Orthorhombic Hf2Zr2FeCoNi2 from first principles

This crystal was built from HfZrCoNi (Amm2) by making a 1 + 1 superlattice of Co and Fe (100) planes (on the ordered crystal's own axes).

r2SCAN: meta-GGA DFT (our DFT code), gave the structure
HSE06: hybrid DFT (our DFT code), at the r2SCAN geometry
PBEsol: plane-wave DFT (our DFT code), relaxed for itself
SevenNet-0: machine-learned potential, relaxed for itself

Computing times, on virtual CPUs of a shared Intel Xeon server
Method | k-points | One run
r2SCAN (our DFT code) | 11×11×4 | 3 min on 2 CPUs
r2SCAN (VASP) | 11×11×4 | not given
PBEsol (our DFT code) | 11×11×4 | 3.8 min on 1 CPU
rMS-RPBEl (VASP) | 11×11×4 | not given
r2SCAN+rVV10 (our DFT code) | 11×11×4 | 2.6 min on 1 CPU
HSE06 (our DFT code) | 10×10×4 | 3.8 min on 8 CPUs
HISS (our DFT code) | 10×10×4 | 3.1 min on 8 CPUs
SevenNet-0 | n/a | under 1 s on 1 CPU
One run is the wall time to compute the 8-atom cell from scratch, at fixed geometry with those k-points, plus any analysis of its bands, orbitals and charges, which differs between methods.

The properties listed below are for a state with no moment on Co, Fe or Ni. HSE06 tends to make a metal's bands too wide and its moments too large, so a GGA is often nearer to measurement. The density of states is a broadened average over interpolated bands, and can be 20% or more from the value at the Fermi level itself.

Formation energy (eV/atom): r2SCAN gives −0.262, PBEsol gives −0.387, SevenNet-0 gives −0.406
Volume per atom (Å³): r2SCAN gives 16.00, PBEsol gives 15.68, SevenNet-0 gives 16.34
Bulk modulus (GPa): SevenNet-0 gives 142
Density of states within 0.4 eV of E_F (states/eV per atom): r2SCAN gives 0.80, HSE06 gives 0.60, PBEsol gives 0.86

It has no band gap in r2SCAN. It has none in HSE06 or HISS either.

At 0 K, SevenNet-0 finds it unstable, with imaginary vibration in a supercell of 64 atoms (down to 57i cm⁻¹).

Orthorhombic, Amm2 (No. 38), with a = 8.264 Å, b = 3.201 Å, c = 9.675 Å
Fe 2a (0, 0, 0.726)
Co 2b (1/2, 0, 0.725)
Ni 4c (0.252, 0, 0.557)
Zr 4c (0.248, 0, 0.281)
Hf 2a (0, 0, 0.001), 2b (1/2, 0, 0.000)